Relaxed structures from a DFT study of K on B's site in BN (P63/mmc)

They can include metastable forms and reference structures, such as a clean host or a free molecule. Learned potentials proposed many of the starting structures, and made any amorphous part.

A periodic cell (B99KN100, charge -2), relaxed in r2SCAN+rVV10:
200
Lattice="12.5026 0 0 6.2513 10.8276 0 0 0 13.0573" pbc="T T T"
K 12.905 1.67 0.584
N 10.001 7.214 1.517
N 12.501 7.216 1.545
B 11.25 7.936 1.533
N 11.252 9.38 1.537
N 6.244 0.719 1.575
N 8.753 5.049 1.644
B 7.502 5.772 1.65
B 10.005 5.769 1.598
N 15 7.21 1.607
B 8.751 7.94 1.605
B 13.753 7.937 1.579
N 13.749 9.379 1.573
B 12.502 10.102 1.565
N 3.756 0.722 1.726
N 8.73 0.72 1.713
B 4.996 1.439 1.652
B 7.501 1.436 1.651
N 4.989 2.884 1.696
N 7.505 2.886 1.656
B 6.249 3.602 1.664
B 8.777 3.598 1.74
N 3.746 5.041 1.718
N 6.249 5.048 1.665
N 11.251 5.059 1.686
N 13.759 5.054 1.737
B 4.997 5.773 1.689
B 12.503 5.774 1.666
B 15.001 5.769 1.675
N 5.004 7.218 1.691
N 7.501 7.217 1.656
B 16.249 7.939 1.684
N 8.76 9.374 1.692
N 16.243 9.363 1.733
B 10.003 10.101 1.662
B 15.007 10.105 1.674
B 3.724 3.591 1.834
B 6.257 7.963 1.761
N 11.2 0.689 1.944
B 10.029 1.409 1.889
N 10.021 2.899 1.935
B 17.49 10.143 1.901
N 6.275 9.391 1.95
N 2.488 2.876 2.118
B 11.265 3.663 2.146
B 7.558 10.086 2.152
B 2.559 1.387 2.254
B 13.736 3.683 2.258
N 1.491 0.568 2.72
N 12.489 3.168 2.718
B 1.238 0.715 4.356
B 12.486 2.887 4.352
N 12.491 1.442 4.716
N 13.767 3.62 4.849
B 3.735 0.744 4.912
B 6.254 0.734 4.94
B 8.768 0.737 4.941
B 11.289 0.749 4.85
N 2.511 1.459 4.851
B 2.49 2.887 4.937
B 10.012 2.899 4.934
N 11.233 3.622 4.859
B 11.25 5.041 4.906
B 13.758 5.037 4.922
N 12.505 5.78 4.892
B 10.003 7.225 4.939
B 12.506 7.218 4.897
N 11.255 7.948 4.897
N 13.756 7.947 4.918
B 6.26 9.396 4.945
B 8.735 9.397 4.906
B 11.248 9.396 4.887
B 13.76 9.394 4.912
N 7.498 10.092 4.867
N 10.002 10.114 4.879
N 12.505 10.115 4.901
N 15.006 10.114 4.943
N 5.007 1.454 4.982
N 7.504 1.454 4.954
N 10.001 1.454 4.95
B 5 2.897 5.007
B 7.505 2.898 4.973
N 6.253 3.619 4.988
N 8.746 3.622 4.994
B 3.753 5.057 5.021
B 6.254 5.061 4.985
B 8.754 5.06 4.972
N 5.005 5.782 5.006
N 7.502 5.782 4.974
N 10.001 5.785 4.966
N 15.009 5.784 5.005
B 5.006 7.227 4.999
B 7.503 7.226 4.976
B 15.009 7.224 4.964
N 6.253 7.939 5.011
N 8.755 7.943 4.965
N 16.257 7.947 4.984
B 16.269 9.4 4.957
N 17.506 10.11 4.96
N 3.757 3.619 5.053
N 1.246 0.718 8.03
N 11.247 0.718 8.044
B 2.494 1.439 8.039
B 12.498 1.441 7.992
N 12.498 2.885 8.035
B 13.746 3.604 8.043
B 7.496 10.104 8.044
N 3.747 0.718 8.097
N 8.746 0.717 8.129
B 4.995 1.439 8.13
B 7.497 1.439 8.145
B 9.999 1.439 8.07
N 2.496 2.884 8.082
N 9.998 2.884 8.096
B 3.744 3.604 8.128
B 8.749 3.604 8.134
B 11.249 3.604 8.055
N 11.248 5.05 8.105
N 13.748 5.05 8.108
B 9.999 5.77 8.129
B 12.498 5.77 8.105
B 14.997 5.77 8.138
N 9.998 7.215 8.144
N 12.498 7.215 8.14
B 6.246 7.938 8.133
B 8.747 7.938 8.124
B 11.248 7.936 8.131
B 13.747 7.936 8.143
B 16.248 7.937 8.149
N 6.246 9.38 8.092
N 8.748 9.38 8.097
N 11.248 9.38 8.134
N 16.248 9.38 8.13
B 9.996 10.102 8.098
B 12.497 10.101 8.139
B 14.998 10.102 8.129
B 17.499 10.103 8.065
N 6.247 0.717 8.155
N 4.996 2.883 8.164
N 7.497 2.883 8.171
B 6.246 3.604 8.172
N 3.745 5.049 8.168
N 6.247 5.049 8.192
N 8.748 5.049 8.162
B 4.996 5.771 8.174
B 7.498 5.771 8.168
N 4.996 7.215 8.17
N 7.497 7.215 8.157
N 14.997 7.215 8.162
N 13.747 9.38 8.152
N 12.494 1.45 11.018
B 1.249 0.723 11.095
B 12.494 2.903 11.102
B 11.24 0.726 11.163
N 2.492 1.451 11.228
N 11.25 3.616 11.249
N 13.746 3.615 11.233
N 7.496 10.116 11.238
B 3.748 0.729 11.34
N 9.999 1.452 11.283
B 2.5 2.897 11.268
B 9.996 2.896 11.313
B 11.249 5.062 11.348
B 13.75 5.063 11.345
B 6.245 9.39 11.301
B 8.748 9.392 11.339
N 17.5 10.115 11.277
B 6.248 0.73 11.435
B 8.749 0.73 11.391
N 4.995 1.452 11.413
N 7.499 1.453 11.437
B 4.997 2.896 11.43
B 7.499 2.896 11.448
N 3.743 3.615 11.389
N 8.751 3.616 11.414
B 3.748 5.061 11.431
B 8.749 5.061 11.432
N 10 5.782 11.406
N 12.5 5.782 11.363
N 14.999 5.78 11.415
B 4.998 7.228 11.443
B 7.498 7.228 11.426
B 10 7.228 11.412
B 12.501 7.228 11.405
B 15.001 7.227 11.436
N 11.25 7.949 11.399
N 13.751 7.948 11.419
N 16.251 7.949 11.432
N 6.248 7.952 11.402
N 8.748 7.95 11.398
B 11.25 9.393 11.401
B 13.75 9.393 11.425
B 16.25 9.393 11.385
N 9.997 10.115 11.356
N 12.499 10.114 11.417
N 15.001 10.115 11.403
N 6.247 3.617 11.464
B 6.248 5.061 11.467
N 4.997 5.783 11.46
N 7.499 5.784 11.455

A periodic cell (B99KN100, atomic moments summing to 1.6 μB), relaxed in r2SCAN+rVV10:
200
Lattice="12.5026 0 0 6.2513 10.8276 0 0 0 13.0573" pbc="T T T"
N 1.393 0.653 1.032
N 11.111 0.656 1.016
N 12.501 2.991 1.241
B 17.488 10.097 1.24
B 2.522 1.449 1.31
B 9.98 1.448 1.298
B 7.516 10.094 1.259
N 2.51 2.89 1.427
N 9.991 2.889 1.437
B 11.248 3.61 1.388
B 13.754 3.609 1.377
N 6.25 9.389 1.355
N 3.766 0.72 1.527
N 8.733 0.719 1.506
N 13.756 5.061 1.546
B 6.25 7.949 1.528
N 8.762 9.374 1.494
N 16.24 9.374 1.458
B 14.995 10.104 1.53
B 5.004 1.446 1.623
B 7.496 1.446 1.615
N 5.002 2.891 1.631
N 7.499 2.89 1.637
B 3.751 3.61 1.567
B 8.75 3.61 1.586
N 3.752 5.056 1.612
N 11.246 5.06 1.568
B 5 5.779 1.628
B 10 5.775 1.639
B 12.501 5.773 1.592
B 15.003 5.776 1.6
N 5.001 7.224 1.585
N 7.498 7.224 1.613
N 15.001 7.219 1.627
B 8.753 7.939 1.6
B 13.75 7.939 1.646
B 16.25 7.939 1.561
N 13.75 9.383 1.645
B 10.007 10.105 1.56
N 6.25 0.722 1.674
B 6.25 3.613 1.653
N 6.25 5.058 1.657
N 8.749 5.055 1.651
B 7.499 5.779 1.651
N 10.001 7.219 1.673
N 12.501 7.218 1.665
B 11.252 7.939 1.669
N 11.253 9.383 1.667
B 12.501 10.106 1.665
K 12.487 1.205 3.03
B 6.252 0.721 4.904
N 4.997 1.442 4.929
N 7.507 1.442 4.923
B 5.001 2.886 4.929
B 7.504 2.886 4.918
N 6.252 3.608 4.893
B 3.751 5.052 4.939
B 6.252 5.053 4.896
B 8.755 5.052 4.917
N 5.001 5.776 4.912
N 7.503 5.776 4.894
N 10.005 5.772 4.92
N 15.002 5.772 4.945
B 5.002 7.22 4.948
B 7.502 7.22 4.935
B 10.003 7.218 4.907
B 12.504 7.217 4.915
B 15.005 7.218 4.926
N 8.751 7.945 4.936
N 11.253 7.94 4.902
N 13.755 7.939 4.912
B 11.253 9.383 4.913
B 13.755 9.383 4.917
N 12.503 10.105 4.9
B 3.75 0.721 5.023
B 8.754 0.721 5.019
N 3.747 3.606 4.977
N 8.758 3.606 4.957
B 11.255 5.052 5.004
B 13.753 5.052 5.017
N 12.504 5.771 4.972
N 6.252 7.947 4.991
N 16.256 7.944 4.954
B 8.753 9.386 5.03
B 16.254 9.385 5.037
N 10 10.107 4.981
N 15.007 10.107 4.982
B 2.504 2.89 5.121
B 10.001 2.89 5.108
B 6.253 9.38 5.148
N 2.497 1.442 5.182
N 10.007 1.442 5.175
N 11.256 3.606 5.154
N 13.75 3.606 5.164
N 7.502 10.112 5.192
N 17.505 10.112 5.197
B 12.503 2.9 5.343
B 1.263 0.72 5.387
B 11.241 0.72 5.388
N 12.503 1.449 5.531
N 3.752 0.722 8.221
N 6.25 0.722 8.174
N 8.749 0.722 8.214
B 5.001 1.444 8.197
B 7.5 1.444 8.19
N 5.001 2.888 8.19
N 7.501 2.888 8.181
N 10.001 2.888 8.241
B 3.751 3.61 8.216
B 6.251 3.61 8.179
B 8.751 3.61 8.203
N 3.75 5.054 8.197
N 6.251 5.054 8.173
N 8.752 5.053 8.183
N 11.252 5.053 8.226
N 13.752 5.054 8.232
B 5.001 5.775 8.186
B 7.502 5.775 8.178
B 10.002 5.775 8.197
B 12.502 5.776 8.22
B 15.002 5.776 8.207
N 5 7.219 8.192
N 7.502 7.219 8.185
N 10.002 7.218 8.179
N 12.502 7.218 8.187
N 15.002 7.219 8.189
B 6.251 7.94 8.208
B 8.752 7.94 8.195
B 11.252 7.94 8.182
B 13.752 7.941 8.186
B 16.252 7.94 8.203
N 6.251 9.384 8.245
N 8.752 9.383 8.219
N 11.252 9.384 8.177
N 13.752 9.384 8.178
N 16.252 9.384 8.22
B 10.002 10.105 8.21
B 12.501 10.106 8.177
B 15.001 10.106 8.207
N 1.252 0.721 8.289
N 11.25 0.721 8.286
B 2.502 1.444 8.269
B 9.999 1.444 8.26
B 12.502 1.444 8.306
N 2.501 2.888 8.253
N 12.502 2.89 8.297
B 11.251 3.611 8.267
B 13.753 3.611 8.273
B 7.502 10.105 8.265
B 17.501 10.104 8.264
B 1.25 0.723 11.33
B 11.257 0.723 11.326
N 2.505 1.445 11.323
N 10.001 1.445 11.317
N 12.504 1.443 11.29
B 6.253 9.383 11.322
N 7.503 10.102 11.312
N 17.505 10.102 11.3
B 3.751 0.723 11.38
B 6.253 0.722 11.424
B 8.755 0.723 11.367
N 5.003 1.444 11.413
N 7.503 1.444 11.408
B 2.502 2.887 11.359
B 5.003 2.887 11.414
B 7.503 2.888 11.416
B 10.004 2.887 11.363
B 12.505 2.882 11.357
N 3.754 3.61 11.393
N 6.253 3.609 11.43
N 8.752 3.609 11.404
N 11.253 3.609 11.365
N 13.756 3.609 11.36
B 3.753 5.052 11.408
B 6.253 5.053 11.425
B 8.754 5.052 11.426
B 11.254 5.05 11.413
B 13.755 5.05 11.402
N 5.003 5.774 11.412
N 7.503 5.774 11.428
N 10.003 5.774 11.433
N 12.504 5.774 11.424
N 15.005 5.774 11.409
B 5.003 7.217 11.386
B 7.503 7.217 11.401
B 10.004 7.217 11.435
B 12.504 7.217 11.439
B 15.005 7.218 11.41
N 6.253 7.937 11.363
N 8.753 7.939 11.406
N 11.254 7.94 11.445
N 13.755 7.94 11.428
N 16.255 7.938 11.38
B 8.752 9.384 11.372
B 11.253 9.384 11.432
B 13.755 9.384 11.419
B 16.256 9.384 11.352
N 10.003 10.105 11.399
N 12.504 10.106 11.434
N 15.005 10.105 11.377

A periodic cell (B99KN100, charge -1, atomic moments summing to 0.8 μB), relaxed in r2SCAN+rVV10:
200
Lattice="12.5026 0 0 6.2513 10.8276 0 0 0 13.0573" pbc="T T T"
N 1.515 0.571 0.429
B 2.574 1.384 0.967
B 7.593 10.075 0.963
N 2.496 2.844 1.206
N 6.289 9.412 1.201
N 11.174 0.729 1.34
B 13.721 3.571 1.292
B 17.523 10.154 1.283
N 12.459 2.953 1.352
B 3.726 3.59 1.426
B 6.257 7.974 1.421
N 3.766 0.713 1.477
B 9.996 1.46 1.496
B 11.239 3.61 1.5
N 3.74 5.045 1.498
N 13.749 5.042 1.465
B 4.988 5.785 1.531
B 14.992 5.769 1.495
N 5.004 7.236 1.493
N 15.005 7.22 1.549
B 16.255 7.956 1.492
N 8.77 9.378 1.474
N 16.263 9.396 1.46
B 10.021 10.097 1.532
N 8.732 0.731 1.606
B 4.998 1.443 1.598
N 4.986 2.888 1.558
N 9.97 2.908 1.573
B 6.233 3.616 1.612
B 8.735 3.621 1.638
N 6.237 5.063 1.592
N 11.237 5.07 1.608
B 7.488 5.791 1.611
B 12.5 5.765 1.573
N 7.496 7.236 1.554
N 12.507 7.216 1.65
B 8.753 7.946 1.596
B 13.756 7.941 1.61
N 13.76 9.386 1.648
B 15.013 10.117 1.569
N 6.246 0.725 1.696
B 7.493 1.451 1.661
N 7.481 2.898 1.663
N 8.735 5.07 1.663
B 9.994 5.783 1.662
N 10 7.226 1.696
B 11.258 7.937 1.679
N 11.264 9.381 1.682
B 12.511 10.107 1.678
K 0.67 1.052 2.853
B 6.25 0.719 4.907
B 8.752 0.721 4.949
N 4.996 1.441 4.949
N 7.501 1.441 4.903
B 4.999 2.885 4.926
B 7.501 2.885 4.897
N 6.248 3.606 4.883
N 8.752 3.607 4.918
B 3.749 5.05 4.896
B 6.25 5.051 4.873
B 8.751 5.051 4.895
B 11.252 5.05 4.947
N 4.999 5.773 4.871
N 7.5 5.775 4.881
N 10.002 5.773 4.898
N 12.503 5.771 4.921
N 15.001 5.77 4.892
B 5.001 7.218 4.895
B 7.501 7.218 4.923
B 10.002 7.218 4.904
B 12.503 7.216 4.887
B 15.004 7.216 4.874
N 8.75 7.943 4.945
N 11.252 7.939 4.9
N 13.754 7.938 4.878
N 16.255 7.941 4.891
B 11.253 9.382 4.924
B 13.754 9.382 4.889
N 12.502 10.104 4.903
N 15.005 10.105 4.924
B 9.999 2.887 5.012
N 3.746 3.604 4.955
B 13.751 5.05 4.953
N 6.252 7.943 4.953
B 16.253 9.383 4.952
N 10 10.105 5.01
B 3.752 0.719 5.052
N 10.003 1.442 5.058
B 2.502 2.889 5.094
N 11.251 3.606 5.057
N 13.749 3.604 5.082
B 6.25 9.378 5.093
B 8.754 9.381 5.051
N 17.505 10.108 5.08
B 11.242 0.721 5.204
N 2.498 1.441 5.194
B 12.496 2.894 5.204
N 7.501 10.106 5.194
B 1.256 0.717 5.364
N 12.495 1.446 5.362
N 6.245 5.059 8.135
N 8.747 5.058 8.15
B 4.995 5.781 8.147
B 7.496 5.78 8.148
N 4.995 7.225 8.15
N 3.746 0.728 8.222
N 6.246 0.728 8.162
N 8.746 0.728 8.188
B 4.995 1.45 8.191
B 7.496 1.449 8.17
B 9.997 1.449 8.233
N 2.495 2.895 8.235
N 4.995 2.894 8.165
N 7.496 2.893 8.152
N 9.996 2.893 8.21
B 3.744 3.615 8.191
B 6.246 3.615 8.151
B 8.747 3.615 8.174
B 11.247 3.615 8.236
N 3.744 5.06 8.154
N 11.247 5.059 8.19
N 13.747 5.06 8.195
B 9.997 5.78 8.169
B 12.496 5.781 8.188
B 14.996 5.782 8.17
N 7.496 7.224 8.157
N 9.996 7.224 8.159
N 12.497 7.225 8.16
N 14.996 7.226 8.151
B 6.245 7.947 8.184
B 8.746 7.947 8.185
B 11.246 7.946 8.169
B 13.746 7.947 8.161
B 16.247 7.947 8.167
N 6.245 9.389 8.228
N 8.746 9.389 8.219
N 11.247 9.39 8.171
N 13.746 9.39 8.158
N 16.247 9.39 8.189
B 9.995 10.111 8.213
B 12.496 10.112 8.169
B 14.997 10.112 8.185
B 17.497 10.112 8.245
N 1.244 0.727 8.277
N 11.246 0.727 8.267
B 2.494 1.449 8.272
B 12.497 1.45 8.301
N 12.496 2.895 8.27
B 13.746 3.616 8.252
B 7.495 10.112 8.273
N 5.011 1.441 11.333
B 2.506 2.873 11.341
B 5.005 2.884 11.332
N 3.76 3.609 11.293
B 3.755 5.046 11.322
N 5.006 5.769 11.327
N 15.007 5.77 11.345
B 5.006 7.214 11.318
B 7.504 7.212 11.325
N 6.254 7.928 11.286
N 8.756 7.928 11.325
N 16.257 7.935 11.341
B 6.264 9.383 11.336
B 3.744 0.729 11.352
B 6.255 0.719 11.383
B 8.76 0.72 11.391
B 11.272 0.73 11.431
N 7.505 1.44 11.396
N 10.002 1.442 11.373
N 2.517 1.452 11.377
B 7.506 2.883 11.394
B 10.007 2.881 11.397
B 12.503 2.862 11.436
N 6.257 3.605 11.367
N 8.753 3.605 11.4
N 11.251 3.605 11.381
N 13.756 3.604 11.377
B 6.255 5.048 11.354
B 8.755 5.046 11.39
B 11.255 5.042 11.397
B 13.755 5.039 11.375
N 7.505 5.767 11.36
N 10.004 5.768 11.393
N 12.505 5.77 11.393
B 10.004 7.212 11.378
B 12.505 7.212 11.406
B 15.008 7.213 11.367
N 11.255 7.936 11.408
N 13.756 7.935 11.399
B 8.739 9.382 11.351
B 11.248 9.383 11.404
B 13.757 9.381 11.405
B 16.264 9.384 11.367
N 7.5 10.082 11.38
N 10.003 10.102 11.386
N 12.505 10.101 11.409
N 15.006 10.101 11.386
N 17.506 10.101 11.368
N 12.497 1.443 11.496
B 1.267 0.711 11.882

A periodic cell (B99KN100, charge +1, atomic moments summing to 2.2 μB), relaxed in r2SCAN+rVV10:
200
Lattice="12.5026 0 0 6.2513 10.8276 0 0 0 13.0573" pbc="T T T"
N 1.425 0.619 1.029
N 11.081 0.62 1.02
N 12.504 3.095 1
B 2.538 1.448 1.319
B 9.964 1.445 1.318
B 11.226 3.638 1.302
B 13.78 3.639 1.311
B 7.514 10.067 1.312
B 17.488 10.067 1.319
N 2.5 2.884 1.446
N 10.004 2.882 1.438
N 6.25 9.383 1.432
N 3.772 0.716 1.501
N 8.731 0.716 1.506
N 11.247 5.071 1.484
N 13.758 5.071 1.499
B 12.502 5.787 1.528
N 8.765 9.365 1.491
N 16.239 9.366 1.506
B 10.011 10.098 1.532
B 14.992 10.098 1.544
N 6.251 0.719 1.639
B 5.01 1.446 1.599
B 7.491 1.445 1.599
N 5 2.887 1.637
N 7.503 2.886 1.633
B 3.753 3.61 1.592
B 8.749 3.61 1.582
N 3.751 5.051 1.637
N 8.752 5.051 1.617
B 7.5 5.772 1.645
B 9.995 5.779 1.577
B 15.009 5.778 1.599
N 5.002 7.217 1.628
N 7.5 7.216 1.613
N 10.003 7.216 1.616
N 12.502 7.221 1.625
N 15.001 7.216 1.641
B 6.251 7.934 1.576
B 8.754 7.928 1.578
B 11.252 7.939 1.623
B 13.752 7.939 1.637
B 16.25 7.928 1.599
N 11.255 9.381 1.625
N 13.75 9.381 1.637
B 12.502 10.104 1.636
B 6.252 3.61 1.659
N 6.251 5.052 1.673
B 5.002 5.772 1.657
K 12.497 1.457 2.935
B 6.253 0.72 4.927
N 4.999 1.442 4.944
N 7.505 1.442 4.947
B 5.002 2.886 4.944
N 6.253 3.607 4.919
B 3.751 5.052 4.934
B 6.253 5.052 4.913
B 8.754 5.052 4.947
N 5.001 5.774 4.904
N 7.504 5.774 4.914
N 10.005 5.771 4.942
N 15.002 5.771 4.93
B 5.002 7.218 4.93
B 7.503 7.218 4.937
B 10.004 7.218 4.92
B 12.504 7.218 4.916
B 15.004 7.218 4.91
N 8.752 7.942 4.935
N 11.253 7.939 4.906
N 13.754 7.939 4.9
N 16.255 7.942 4.926
B 11.254 9.383 4.92
B 13.754 9.383 4.918
N 12.504 10.105 4.911
B 3.753 0.719 5.014
B 8.752 0.719 5.018
B 7.503 2.886 4.95
N 3.748 3.606 4.971
N 8.757 3.606 4.985
B 11.254 5.054 5.018
B 13.753 5.053 5.01
N 12.504 5.771 4.97
N 6.253 7.944 4.965
B 8.755 9.383 5.01
B 16.252 9.383 5.006
N 10.001 10.106 4.971
N 15.006 10.106 4.969
N 2.498 1.441 5.143
N 10.007 1.441 5.149
B 2.505 2.888 5.103
B 9.999 2.889 5.114
N 13.75 3.605 5.143
B 6.253 9.379 5.097
N 7.502 10.108 5.139
N 17.505 10.108 5.137
N 11.257 3.605 5.151
B 1.263 0.713 5.32
B 11.242 0.713 5.323
B 12.504 2.899 5.329
N 12.504 1.441 5.452
N 3.751 0.722 8.208
N 6.25 0.722 8.181
N 8.75 0.722 8.205
B 2.501 1.443 8.24
B 5.001 1.444 8.193
B 7.499 1.444 8.192
B 9.999 1.443 8.239
N 2.5 2.887 8.225
N 5 2.887 8.183
N 7.5 2.888 8.185
N 10 2.888 8.228
B 3.751 3.61 8.195
B 6.25 3.609 8.176
B 8.75 3.61 8.2
B 11.25 3.611 8.239
B 13.753 3.611 8.237
N 3.75 5.053 8.175
N 6.25 5.053 8.165
N 8.751 5.053 8.182
N 11.251 5.053 8.205
N 13.752 5.053 8.203
B 5 5.775 8.167
B 7.5 5.775 8.172
B 10.001 5.775 8.189
B 12.502 5.775 8.196
B 15.002 5.776 8.182
N 5 7.219 8.168
N 7.501 7.218 8.175
N 10.002 7.218 8.176
N 12.502 7.218 8.173
N 15.002 7.219 8.167
B 6.25 7.939 8.186
B 8.752 7.939 8.185
B 11.252 7.94 8.177
B 13.751 7.941 8.172
B 16.252 7.94 8.177
N 6.25 9.383 8.216
N 8.752 9.383 8.202
N 11.251 9.383 8.178
N 13.751 9.384 8.173
N 16.251 9.384 8.198
B 7.502 10.103 8.235
B 10.002 10.105 8.2
B 12.501 10.105 8.179
B 15 10.105 8.194
B 17.501 10.103 8.232
N 1.25 0.721 8.256
N 11.25 0.721 8.254
B 12.501 1.443 8.267
N 12.502 2.889 8.255
B 1.252 0.72 11.302
B 3.753 0.72 11.347
B 8.754 0.72 11.348
B 11.256 0.72 11.304
N 2.505 1.442 11.306
N 10.002 1.442 11.305
N 12.505 1.442 11.271
B 2.504 2.886 11.322
B 10.004 2.886 11.315
B 12.504 2.885 11.305
N 11.252 3.608 11.3
N 13.757 3.609 11.307
B 11.254 5.05 11.345
B 6.254 9.381 11.315
B 8.753 9.381 11.341
N 7.504 10.101 11.299
N 17.505 10.101 11.305
B 6.253 0.72 11.388
N 5.003 1.442 11.379
N 7.503 1.441 11.379
B 5.004 2.885 11.383
B 7.503 2.885 11.38
N 3.753 3.607 11.372
N 6.254 3.607 11.401
N 8.754 3.607 11.363
B 3.753 5.052 11.388
B 6.254 5.051 11.401
B 8.754 5.051 11.375
B 13.755 5.051 11.352
N 5.003 5.773 11.406
N 7.503 5.772 11.396
N 10.004 5.772 11.371
N 12.504 5.772 11.371
N 15.005 5.773 11.386
B 5.003 7.216 11.383
B 7.504 7.216 11.375
B 10.004 7.216 11.38
B 12.504 7.216 11.394
B 15.006 7.216 11.395
N 6.253 7.938 11.363
N 8.754 7.937 11.37
N 11.254 7.938 11.396
N 13.755 7.938 11.407
N 16.255 7.938 11.383
B 11.254 9.381 11.39
B 13.755 9.382 11.397
B 16.256 9.381 11.35
N 10.004 10.104 11.365
N 12.504 10.104 11.402
N 15.005 10.103 11.372

A periodic cell (B47KN48, charge -2), relaxed in r2SCAN+rVV10:
96
Lattice="3.7508 -6.4965 6.5286 -7.5016 0 6.5286 -5.001 -8.662 0" pbc="T T T"
N 0.028 -1.444 1.228
B -1.286 -0.705 1.214
N -2.487 -5.805 1.252
B -3.784 -5.043 1.265
B -1.257 -5.075 1.483
N -1.233 -3.622 1.519
B 0.013 -2.873 1.472
N -2.496 -1.47 1.549
N -3.727 -3.603 1.555
B -2.491 -2.895 1.551
K -4.703 -7.458 2.713
B -3.735 -12.289 4.886
N -4.994 -11.558 4.901
N -2.495 -11.559 4.871
B -7.5 -10.117 4.949
N -8.739 -9.399 4.928
N -1.238 -9.4 4.932
B -8.751 -7.945 4.909
N 0.011 -7.235 4.905
B -7.488 -5.79 4.911
B 0.022 -5.787 4.899
N -1.241 -5.069 4.926
N 1.257 -5.064 4.861
B -6.237 -3.627 4.86
B -3.74 -3.625 4.931
B -1.239 -3.623 4.912
N -4.983 -2.913 4.863
N -2.489 -2.903 4.921
B -5.005 -1.456 4.876
B -4.993 -10.125 5.017
B -2.486 -10.131 4.955
N -6.24 -9.395 5.049
B -1.231 -7.961 4.979
N -7.475 -7.234 4.968
B -2.483 -5.789 5.042
N -6.231 -5.074 4.98
N -3.742 -9.394 5.069
N -2.489 -7.236 5.102
N -3.738 -5.073 5.055
B -6.248 -7.954 5.151
B -3.731 -7.961 5.234
B -4.992 -5.783 5.156
N -4.991 -7.232 5.309
N -10.964 -8.107 7.024
N -2.621 -14.51 7.513
N -1.245 -12.156 7.613
B -11.172 -9.425 7.57
B -9.932 -7.27 7.586
B -3.74 -13.764 7.851
B -2.454 -11.547 7.889
N -3.741 -12.283 7.959
B -4.969 -11.574 8.147
N -9.983 -10.125 8.072
N -2.503 -10.09 8.146
B -8.735 -9.397 8.133
N -8.73 -7.953 8.085
N -0.018 -5.786 8.139
N -6.243 -3.613 8.143
N -6.241 -12.281 8.22
N -7.489 -10.117 8.249
N -4.991 -10.117 8.226
B -3.739 -9.387 8.24
B -1.237 -9.395 8.166
B -7.494 -7.228 8.206
B 0.013 -7.227 8.161
N -7.496 -5.785 8.154
B -6.251 -5.054 8.222
B -1.246 -5.067 8.242
B -4.989 -2.895 8.195
B -7.486 -11.563 8.265
B -6.236 -9.398 8.269
N -6.243 -7.95 8.294
N -3.748 -7.94 8.304
N -1.243 -7.948 8.254
B -4.995 -7.22 8.32
B -2.488 -7.225 8.307
N -5.002 -5.777 8.304
N -2.502 -5.782 8.298
B -3.745 -5.06 8.325
N -3.742 -3.617 8.284
N -4.976 -11.567 11.322
B -4.983 -10.126 11.319
N -6.236 -9.402 11.344
N -3.733 -9.411 11.31
N -6.22 -13.719 11.439
B -6.236 -12.3 11.373
N -7.484 -11.564 11.388
B -7.485 -10.135 11.393
B -6.226 -7.954 11.389
B -3.727 -7.953 11.372
N -2.489 -7.255 11.441
N -4.987 -7.241 11.395
N -8.736 -13.729 11.528
B -8.739 -12.314 11.502
B -4.966 -5.778 11.531
B -7.477 -14.457 11.958
